Relaxed structures: MgRuNiGa

One point defect at a time was put into MgRuNiGa: Ru-on-Mg antisite; H interstitial. The perfect cell has 32 atoms. Its lattice was held, and the atoms relaxed.

MgRuNiGa (Pmmm), relaxed in PBEsol:
{"group": "Pmmm", "cell": {"a": 3.155, "b": 4.038, "c": 4.151}, "sites": [["Ga", "1g", 0, 0.5, 0.5], ["Mg", "1a", 0, 0, 0], ["Ni", "1f", 0.5, 0.5, 0], ["Ru", "1d", 0.5, 0, 0.5]]}

MgRuNiGa (Pmmm), relaxed in r2SCAN+rVV10:
{"group": "Pmmm", "cell": {"a": 3.151, "b": 4.043, "c": 4.145}, "sites": [["Ga", "1g", 0, 0.5, 0.5], ["Mg", "1a", 0, 0, 0], ["Ni", "1f", 0.5, 0.5, 0], ["Ru", "1d", 0.5, 0, 0.5]]}

A neutral Ru-on-Mg antisite in MgRuNiGa (Pmmm), 32-atom cell, spin-polarized, relaxed in r2SCAN:
{"group": "Immm", "cell": {"a": 8.107, "b": 8.32, "c": 12.644}, "sites": [["Ga", "8k", 0.25, 0.25, 0.25], ["Ga", "8n", 0.2476, 0.2489, 0.5], ["Mg", "2b", 0, 0.5, 0.5], ["Mg", "2c", 0, 0, 0.5], ["Mg", "2d", 0, 0.5, 0], ["Mg", "4i", 0, 0, 0.2498], ["Mg", "4j", 0, 0.5, 0.2526], ["Ni", "8m", 0.244, 0, 0.1206], ["Ni", "8m", 0.2478, 0.5, 0.1263], ["Ru", "2a", 0, 0, 0], ["Ru", "8l", 0, 0.2486, 0.1228], ["Ru", "8l", 0, 0.2492, 0.3738]]}

A neutral Ru-on-Mg antisite in MgRuNiGa (Pmmm), 32-atom cell, spin-polarized, relaxed in PBEsol:
{"group": "Immm", "cell": {"a": 8.076, "b": 8.303, "c": 12.618}, "sites": [["Ga", "8k", 0.25, 0.25, 0.25], ["Ga", "8n", 0.2479, 0.2502, 0.5], ["Mg", "2b", 0, 0.5, 0.5], ["Mg", "2c", 0, 0, 0.5], ["Mg", "2d", 0, 0.5, 0], ["Mg", "4i", 0, 0, 0.25], ["Mg", "4j", 0, 0.5, 0.2519], ["Ni", "8m", 0.2442, 0, 0.1211], ["Ni", "8m", 0.2478, 0.5, 0.126], ["Ru", "2a", 0, 0, 0], ["Ru", "8l", 0, 0.2475, 0.1226], ["Ru", "8l", 0, 0.2495, 0.3737]]}

A neutral Ru-on-Mg antisite in MgRuNiGa (Pmmm), 32-atom cell, spin-polarized, relaxed in r2SCAN+rVV10:
{"group": "Immm", "cell": {"a": 8.086, "b": 8.29, "c": 12.604}, "sites": [["Ga", "8k", 0.25, 0.25, 0.25], ["Ga", "8n", 0.2476, 0.2489, 0.5], ["Mg", "2b", 0, 0.5, 0.5], ["Mg", "2c", 0, 0, 0.5], ["Mg", "2d", 0, 0.5, 0], ["Mg", "4i", 0, 0, 0.2498], ["Mg", "4j", 0, 0.5, 0.2526], ["Ni", "8m", 0.2442, 0, 0.1209], ["Ni", "8m", 0.2478, 0.5, 0.1263], ["Ru", "2a", 0, 0, 0], ["Ru", "8l", 0, 0.2487, 0.1229], ["Ru", "8l", 0, 0.2492, 0.3738]]}

A neutral H interstitial in MgRuNiGa (Pmmm), 32-atom cell, relaxed in r2SCAN:
33
Lattice="0 8.1067 0 0 0 8.3202 6.322 4.0533 4.1601" pbc="T T T"
Ru 1.58 4.08 2.046
Ga 0.001 6.11 2.041
Ru 1.58 8.145 2.067
H 1.58 8.713 3.661
Mg 3.163 4.098 4.122
Ni 1.58 6.116 4.118
Ni 4.773 6.093 4.117
Mg 3.271 8.101 4.143
Ni 4.751 10.177 4.123
Ni 1.58 2.089 4.166
Ga 3.164 2.058 6.21
Ru 1.58 4.081 6.191
Ru 4.739 4.085 6.189
Ga 3.162 6.111 6.204
Ga 6.3 6.123 6.184
Ru 1.58 8.133 6.191
Ru 4.748 8.145 6.221
Mg 0.013 0.027 8.279
Ni 1.58 2.062 8.288
Mg 6.212 4.047 8.303
Mg 0.003 4.093 8.28
Mg 3.158 4.093 8.28
Ni 1.58 6.12 8.291
Ni 4.732 6.124 8.283
Mg 3.148 8.134 8.279
Mg 6.32 8.151 8.282
Ni 4.71 10.146 8.277
Ga 3.183 2.07 10.344
Ru 4.744 8.139 10.349
Ru 4.735 4.091 10.381
Ga 3.16 6.11 10.361
Ga 6.319 6.111 10.37
Ga 6.32 10.164 10.364

A neutral H interstitial in MgRuNiGa (Pmmm), 32-atom cell, relaxed in PBEsol:
33
Lattice="0 8.0757 0 0 0 8.3026 6.3091 4.0379 4.1513" pbc="T T T"
Ru 1.577 4.072 2.037
Ru 1.577 8.113 2.08
H 1.577 8.619 3.721
Ni 1.577 2.07 4.142
Mg 0.009 4.086 4.112
Mg 3.146 4.086 4.112
Ni 1.577 6.11 4.108
Ni 4.773 6.061 4.11
Mg 3.296 8.072 4.129
Ni 4.748 10.15 4.111
Ga 3.162 2.051 6.191
Ru 1.577 4.063 6.181
Ru 4.727 4.075 6.163
Ga 0.003 6.09 6.188
Ga 3.151 6.09 6.188
Ga 6.297 6.099 6.177
Ru 1.577 8.109 6.152
Ru 4.741 8.11 6.216
Ga 6.304 10.127 6.188
Mg 0.03 0.029 8.26
Ni 1.577 2.062 8.266
Mg 6.167 4.034 8.281
Mg 3.157 4.078 8.261
Ni 1.577 6.092 8.274
Ni 4.716 6.112 8.263
Mg 3.125 8.105 8.26
Ni 4.691 10.099 8.261
Ga 3.166 2.061 10.328
Ga 3.159 6.089 10.339
Ga 6.301 6.089 10.343
Ru 4.737 8.113 10.314
Ru 4.723 4.072 10.368
Mg 6.307 8.116 12.412

A neutral H interstitial in MgRuNiGa (Pmmm), 32-atom cell, relaxed in r2SCAN+rVV10:
33
Lattice="0 8.086 0 0 0 8.2898 6.3018 4.043 4.1449" pbc="T T T"
Ru 1.575 4.071 2.038
Ga 0 6.094 2.033
Ru 1.575 8.124 2.061
H 1.575 8.681 3.661
Ni 1.575 2.084 4.147
Mg 3.152 4.088 4.107
Ni 1.575 6.103 4.103
Ni 4.759 6.077 4.102
Mg 3.264 8.08 4.127
Ni 4.736 10.152 4.107
Ga 3.154 2.053 6.186
Ru 1.575 4.072 6.168
Ru 4.724 4.075 6.165
Ga 3.153 6.095 6.181
Ga 6.281 6.107 6.163
Ru 1.575 8.113 6.165
Ru 4.733 8.124 6.199
Mg 0.015 0.027 8.248
Mg 0.003 4.082 8.249
Mg 3.148 4.082 8.249
Mg 3.136 8.113 8.248
Ni 4.694 10.12 8.247
Ni 1.575 2.057 8.257
Mg 6.188 4.037 8.272
Ni 1.575 6.105 8.26
Ni 4.717 6.109 8.252
Mg 6.301 8.131 8.251
Ga 3.171 2.064 10.308
Ru 4.719 4.081 10.344
Ga 3.151 6.094 10.323
Ga 6.299 6.096 10.331
Ru 4.729 8.118 10.31
Ga 6.3 10.138 10.326
